Computed properties of Sr2MgHgAs4 (I-4m2)

This crystal was built from Ba2MgZnAs4 (I-4m2) by replacing Zn by Hg, then replacing Ba by Sr.

r2SCAN: meta-GGA DFT (VASP), gave the structure
PBEsol: plane-wave DFT (VASP), relaxed for itself
PET-MAD-S 1.6: machine-learned potential, relaxed for itself

Computing times, on virtual CPUs of a shared Intel Xeon server
Method | k-points | One run
r2SCAN (VASP) | 9×9×9 | 3.8 min on 4 CPUs
PBEsol (VASP) | 9×9×9 | 2.6 min on 2 CPUs
r2SCAN+rVV10 (VASP) | 9×9×9 | 10 min on 2 CPUs
mBEEF (VASP) | 9×9×9 | 8.4 min on 2 CPUs
HSE06 (VASP) | 8×8×8 | 46 min on 16 CPUs
PET-MAD-S 1.6 | n/a | under 1 s on 1 CPU
One run is the wall time to compute the 8-atom cell from scratch, at fixed geometry with those k-points, plus any analysis of its bands, orbitals and charges, which differs between methods. HSE06 (VASP) takes its exact exchange from every second k-point along each axis.

A machine-learned potential finds that this structure, once disturbed, distorts and gains at least 43 meV per atom. The density of states is a broadened average over interpolated bands, and can be 20% or more from the value at the Fermi level itself.

The crystal is tetragonal, I-4m2 (No. 119), with a = 4.171 Å, c = 22.785 Å. Its sites are Mg 2c (0, 1/2, 1/4); Hg 2d (1/2, 0, 1/4); As 4e (0, 0, 0.3274), 4f (1/2, 0, 0.0004); Sr 4e (0, 0, 0.1073).

At 0 K, PET-MAD-S 1.6 finds it unstable, with imaginary vibration at the zone centre (down to 215i cm⁻¹).

Method | Formation energy (eV/atom) | Volume per atom (Å³) | Density of states at E_F (states/eV per atom)
r2SCAN | −0.788 | 24.78 | 0.15
PBEsol | −0.683 | 23.90 | 0.17
PET-MAD-S 1.6 | −0.794 | 24.68 | n/a

It has no band gap in r2SCAN, and the states at the Fermi level are mainly As p.